Relaxed structures: W2RhCo

In W2RhCo, one W atom in 16 was replaced by Ti, V or Zr. All runs used one cell of 32 atoms, in which the atoms and the lattice relaxed.

W2RhCo (I4/mmm), relaxed in r2SCAN:
{"group": "I4/mmm", "cell": {"a": 3.795, "c": 7.66}, "sites": [["Co", "2a", 0, 0, 0], ["Rh", "2b", 0, 0, 0.5], ["W", "4d", 0, 0.5, 0.25]]}

Ti substituting for W in W2RhCo (I4/mmm), 1 in 16, relaxed in r2SCAN:
{"group": "P-4m2", "cell": {"a": 7.601, "c": 7.633}, "sites": [["Co", "4j", 0, 0.2497, 0.7501], ["Co", "4k", 0.2474, 0.5, 0.2522], ["Rh", "4j", 0, 0.2498, 0.2508], ["Rh", "4k", 0.25, 0.5, 0.7519], ["Ti", "1b", 0.5, 0.5, 0], ["W", "1a", 0, 0, 0], ["W", "1c", 0.5, 0.5, 0.5], ["W", "1d", 0, 0, 0.5], ["W", "2g", 0, 0.5, 0.0007], ["W", "2g", 0, 0.5, 0.5019], ["W", "4h", 0.2478, 0.2478, 0], ["W", "4i", 0.2503, 0.2503, 0.5]]}

V substituting for W in W2RhCo (I4/mmm), 1 in 16, relaxed in r2SCAN:
{"group": "P-4m2", "cell": {"a": 7.577, "c": 7.64}, "sites": [["Co", "4j", 0, 0.2501, 0.7505], ["Co", "4k", 0.2498, 0.5, 0.2498], ["Rh", "4j", 0, 0.25, 0.2496], ["Rh", "4k", 0.2521, 0.5, 0.7521], ["V", "1b", 0.5, 0.5, 0], ["W", "1a", 0, 0, 0], ["W", "1c", 0.5, 0.5, 0.5], ["W", "1d", 0, 0, 0.5], ["W", "2g", 0, 0.5, 0.0003], ["W", "2g", 0, 0.5, 0.5017], ["W", "4h", 0.2525, 0.2525, 0], ["W", "4i", 0.2499, 0.2499, 0.5]]}

Zr substituting for W in W2RhCo (I4/mmm), 1 in 16, relaxed in r2SCAN:
{"group": "P-4m2", "cell": {"a": 7.634, "c": 7.656}, "sites": [["Co", "4j", 0, 0.249, 0.7497], ["Co", "4k", 0.2443, 0.5, 0.2561], ["Rh", "4j", 0, 0.2493, 0.252], ["Rh", "4k", 0.2453, 0.5, 0.7488], ["W", "1a", 0, 0, 0], ["W", "1c", 0.5, 0.5, 0.5], ["W", "1d", 0, 0, 0.5], ["W", "2g", 0, 0.5, 0.0012], ["W", "2g", 0, 0.5, 0.5006], ["W", "4h", 0.2424, 0.2424, 0], ["W", "4i", 0.2505, 0.2505, 0.5], ["Zr", "1b", 0.5, 0.5, 0]]}
